Crystal record: Tl2CN2 (I4/mmm)

Tl2CN2 was derived from Li2CN2 (I4/mmm) by replacing Li by Tl.

Quantum ESPRESSO relaxed the cell in PBEsol, with GBRV 1.5 ultrasoft PBEsol pseudopotentials, cutoffs of 50 Ry for the orbitals and 400 Ry for the density, and Gaussian smearing of 0.1 eV. A copy was also relaxed with the machine-learned potential PET-OMat-S, LAK (VASP) and PBE (GPAW).

Computing times, on virtual CPUs of a shared server
Method | k-points | One run
PBEsol (Quantum ESPRESSO) | 6×6×6 | 2.3 min on 1 CPU
PBE (GPAW) | 6×6×6 | not given
LAK (VASP) | 6×6×6 | not given
HSEsol (VASP) | 4×4×4 | not given
PET-OMat-S | n/a | under 1 s on 1 CPU
One run is the wall time to compute the 5-atom cell from scratch, at fixed geometry with those k-points, plus any analysis of its bands, orbitals and charges, which differs between methods.

The cell's proportions changed by 27% as it relaxed. A machine-learned potential finds that this structure, once disturbed, distorts and gains at least 117 meV per atom. The formation energy's elemental references include diamond-cubic C.

The crystal is tetragonal (I4/mmm). Its primitive cell in extended XYZ format, in Å:
5
Lattice="0 -5.1083 0 -5.1083 0 0 2.5542 -2.5542 -4.7827" pbc="T T T"
Tl 0 -2.554 -2.391
Tl -2.554 -5.108 -2.391
C 0 0 0
N -2.554 -2.554 -3.542
N 0 -5.108 -1.241

Tl has 4 N at 2.80 Å.

Property | PBEsol | PET-OMat-S | LAK | PBE
Formation energy (eV/atom) | 0.261 | 0.145 | n/a | 0.224
Volume per atom (Å³) | 24.96 | 26.56 | 26.07 | 26.47
Highest TO phonon at Γ (cm⁻¹) | 1911 | 1871 | n/a | n/a

It has no band gap in PBEsol.

At 0 K, PBEsol finds it unstable, with imaginary vibration at the zone centre (down to 135i cm⁻¹). In PBEsol it is unstable against its elements.